Relaxed structures: SrAuP

In SrAuP, a fraction x of the Sr atoms was replaced by Ca. Every composition used one cell of 12 atoms with 4 of these sites, and the atoms and the lattice relaxed.

SrAuP (Cmcm), relaxed in r2SCAN (our DFT code):
{"group": "Cmcm", "cell": {"a": 4.347, "b": 7.523, "c": 8.49}, "sites": [["Au", "4c", 0, 0.3331, 0.25], ["P", "4c", 0, 0.3332, 0.75], ["Sr", "4a", 0, 0, 0]]}

SrAuP (Cmcm), relaxed in PBEsol (our DFT code):
{"group": "Cmcm", "cell": {"a": 4.298, "b": 7.446, "c": 8.416}, "sites": [["Au", "4c", 0, 0.3333, 0.25], ["P", "4c", 0, 0.3335, 0.75], ["Sr", "4a", 0, 0, 0]]}

SrAuP (Cmcm), relaxed in LDA (VASP):
{"group": "Cmcm", "cell": {"a": 4.263, "b": 7.39, "c": 8.343}, "sites": [["Au", "4c", 0, 0.3334, 0.25], ["P", "4c", 0, 0.3336, 0.75], ["Sr", "4a", 0, 0, 0]]}

SrAuP (Cmcm), relaxed in MS-B86bl (VASP):
{"group": "Cmcm", "cell": {"a": 4.349, "b": 7.524, "c": 8.63}, "sites": [["Au", "4c", 0, 0.3331, 0.25], ["P", "4c", 0, 0.3332, 0.75], ["Sr", "4a", 0, 0, 0]]}

SrAuP (Cmcm), relaxed in r2SCAN+SOC (our DFT code):
{"group": "Cmcm", "cell": {"a": 4.33, "b": 7.489, "c": 8.516}, "sites": [["Au", "4c", 0, 0.333, 0.25], ["P", "4c", 0, 0.3331, 0.75], ["Sr", "4a", 0, 0, 0]]}

SrAuP (Cmcm), relaxed in HSE06 (our DFT code):
{"group": "Cmcm", "cell": {"a": 4.339, "b": 7.518, "c": 8.491}, "sites": [["Au", "4c", 0, 0.3333, 0.25], ["P", "4c", 0, 0.3333, 0.75], ["Sr", "4a", 0, 0, 0]]}

SrAuP (Cmcm), relaxed in CAM-B3LYP (our DFT code):
{"group": "Cmcm", "cell": {"a": 4.361, "b": 7.559, "c": 8.537}, "sites": [["Au", "4c", 0, 0.3333, 0.25], ["P", "4c", 0, 0.3332, 0.75], ["Sr", "4a", 0, 0, 0]]}

Sr3CaAu4P4 (C2/m), relaxed in PBEsol (our DFT code):
{"group": "C2/m", "cell": {"a": 18.131, "b": 4.283, "c": 7.421, "beta": 114.15}, "sites": [["Au", "4i", 0.1206, 0.5, 0.9562], ["Au", "4i", 0.1226, 0, 0.4533], ["Ca", "2a", 0, 0, 0], ["P", "4i", 0.1222, 0.5, 0.2878], ["P", "4i", 0.1237, 0, 0.7914], ["Sr", "2d", 0, 0.5, 0.5], ["Sr", "4i", 0.25, 0, 0.2484]]}

Sr3CaAu4P4 (C2/m), relaxed in r2SCAN+SOC (our DFT code):
{"group": "C2/m", "cell": {"a": 18.344, "b": 4.31, "c": 7.458, "beta": 113.97}, "sites": [["Au", "4i", 0.1207, 0.5, 0.9565], ["Au", "4i", 0.1224, 0, 0.4525], ["Ca", "2a", 0, 0, 0], ["P", "4i", 0.1223, 0.5, 0.2879], ["P", "4i", 0.1237, 0, 0.792], ["Sr", "2d", 0, 0.5, 0.5], ["Sr", "4i", 0.2499, 0.5, 0.7514]]}

Sr3CaAu4P4 (C2/m), relaxed in HSE06 (our DFT code):
{"group": "C2/m", "cell": {"a": 18.323, "b": 4.32, "c": 7.49, "beta": 114.12}, "sites": [["Au", "4i", 0.1209, 0.5, 0.9569], ["Au", "4i", 0.1224, 0, 0.4526], ["Ca", "2a", 0, 0, 0], ["P", "4i", 0.1222, 0.5, 0.2878], ["P", "4i", 0.1242, 0, 0.7919], ["Sr", "2d", 0, 0.5, 0.5], ["Sr", "4i", 0.2498, 0.5, 0.752]]}

SrCaAu2P2 (Imm2), relaxed in LDA (VASP):
{"group": "Imm2", "cell": {"a": 4.229, "b": 16.098, "c": 7.347}, "sites": [["Au", "2a", 0, 0, 0.3284], ["Au", "2b", 0, 0.5, 0.3377], ["Au", "4d", 0, 0.2523, 0.6666], ["Ca", "4d", 0, 0.1247, 0.9975], ["P", "2a", 0, 0, 0.669], ["P", "2b", 0, 0.5, 0.6647], ["P", "4d", 0, 0.2524, 0.3346], ["Sr", "4d", 0, 0.3749, 0.0015]]}

SrCaAu2P2 (Imm2), relaxed in MS-B86bl (VASP):
{"group": "Imm2", "cell": {"a": 4.307, "b": 16.752, "c": 7.465}, "sites": [["Au", "2a", 0, 0, 0.6727], ["Au", "2b", 0, 0.5, 0.6617], ["Au", "4d", 0, 0.2518, 0.3332], ["Ca", "4d", 0, 0.1251, 0.0029], ["P", "2a", 0, 0, 0.3302], ["P", "2b", 0, 0.5, 0.3346], ["P", "4d", 0, 0.2514, 0.666], ["Sr", "4d", 0, 0.3751, 0.9983]]}

SrCaAu2P2 (Imm2), relaxed in r2SCAN+SOC (our DFT code):
{"group": "Imm2", "cell": {"a": 4.289, "b": 16.502, "c": 7.428}, "sites": [["Au", "2a", 0, 0, 0.6621], ["Au", "2b", 0, 0.5, 0.6731], ["Au", "4d", 0, 0.2481, 0.3333], ["Ca", "4d", 0, 0.375, 0.0025], ["P", "2a", 0, 0, 0.3349], ["P", "2b", 0, 0.5, 0.3295], ["P", "4d", 0, 0.2483, 0.666], ["Sr", "4d", 0, 0.1249, 0.9984]]}

SrCaAu2P2 (Imm2), relaxed in HSE06 (our DFT code):
{"group": "Imm2", "cell": {"a": 4.299, "b": 16.475, "c": 7.462}, "sites": [["Au", "2a", 0, 0, 0.6728], ["Au", "2b", 0, 0.5, 0.6616], ["Au", "4d", 0, 0.2518, 0.333], ["Ca", "4d", 0, 0.1251, 0.0039], ["P", "2a", 0, 0, 0.3308], ["P", "2b", 0, 0.5, 0.3347], ["P", "4d", 0, 0.2527, 0.6653], ["Sr", "4d", 0, 0.3751, 0.9978]]}

SrCaAu2P2 (Imm2), relaxed in CAM-B3LYP (our DFT code):
{"group": "Imm2", "cell": {"a": 4.317, "b": 16.55, "c": 7.502}, "sites": [["Au", "2a", 0, 0, 0.6731], ["Au", "2b", 0, 0.5, 0.6608], ["Au", "4d", 0, 0.2516, 0.3324], ["Ca", "4d", 0, 0.1251, 0.0048], ["P", "2a", 0, 0, 0.3311], ["P", "2b", 0, 0.5, 0.335], ["P", "4d", 0, 0.2533, 0.665], ["Sr", "4d", 0, 0.3752, 0.9978]]}

SrCa3Au4P4 (C2/m), relaxed in PBEsol (our DFT code):
{"group": "C2/m", "cell": {"a": 17.581, "b": 4.249, "c": 7.361, "beta": 114.73}, "sites": [["Au", "4i", 0.1279, 0, 0.4632], ["Au", "4i", 0.1302, 0.5, 0.9613], ["Ca", "2d", 0, 0.5, 0.5], ["Ca", "4i", 0.2498, 0.5, 0.7473], ["P", "4i", 0.1266, 0, 0.7922], ["P", "4i", 0.128, 0.5, 0.2957], ["Sr", "2a", 0, 0, 0]]}

SrCa3Au4P4 (C2/m), relaxed in r2SCAN+SOC (our DFT code):
{"group": "C2/m", "cell": {"a": 17.801, "b": 4.27, "c": 7.388, "beta": 114.51}, "sites": [["Au", "4i", 0.128, 0, 0.4634], ["Au", "4i", 0.1301, 0.5, 0.9607], ["Ca", "2d", 0, 0.5, 0.5], ["Ca", "4i", 0.2499, 0.5, 0.7475], ["P", "4i", 0.1264, 0, 0.7921], ["P", "4i", 0.128, 0.5, 0.2962], ["Sr", "2a", 0, 0, 0]]}

SrCa3Au4P4 (C2/m), relaxed in HSE06 (our DFT code):
{"group": "C2/m", "cell": {"a": 17.8, "b": 4.287, "c": 7.42, "beta": 114.63}, "sites": [["Au", "4i", 0.1279, 0.5, 0.2923], ["Au", "4i", 0.13, 0, 0.7994], ["Ca", "2a", 0, 0, 0], ["Ca", "4i", 0.25, 0, 0.2532], ["P", "4i", 0.1259, 0.5, 0.9597], ["P", "4i", 0.1279, 0, 0.4598], ["Sr", "2d", 0, 0.5, 0.5]]}

CaAuP (Cmcm), relaxed in r2SCAN (our DFT code):
{"group": "Cmcm", "cell": {"a": 4.265, "b": 7.381, "c": 7.927}, "sites": [["Au", "4c", 0, 0.3332, 0.25], ["Ca", "4a", 0, 0, 0], ["P", "4c", 0, 0.3332, 0.75]]}

CaAuP (Cmcm), relaxed in LDA (VASP):
{"group": "Cmcm", "cell": {"a": 4.202, "b": 7.28, "c": 7.719}, "sites": [["Au", "4c", 0, 0.3333, 0.25], ["Ca", "4a", 0, 0, 0], ["P", "4c", 0, 0.3335, 0.75]]}

CaAuP (Cmcm), relaxed in MS-B86bl (VASP):
{"group": "Cmcm", "cell": {"a": 4.273, "b": 7.394, "c": 8.09}, "sites": [["Au", "4c", 0, 0.3332, 0.25], ["Ca", "4a", 0, 0, 0], ["P", "4c", 0, 0.3331, 0.75]]}

CaAuP (Cmcm), relaxed in r2SCAN+SOC (our DFT code):
{"group": "Cmcm", "cell": {"a": 4.251, "b": 7.348, "c": 7.949}, "sites": [["Au", "4c", 0, 0.3332, 0.25], ["Ca", "4a", 0, 0, 0], ["P", "4c", 0, 0.3329, 0.75]]}

CaAuP (Cmcm), relaxed in CAM-B3LYP (our DFT code):
{"group": "Cmcm", "cell": {"a": 4.282, "b": 7.419, "c": 7.99}, "sites": [["Au", "4c", 0, 0.3332, 0.25], ["Ca", "4a", 0, 0, 0], ["P", "4c", 0, 0.3332, 0.75]]}
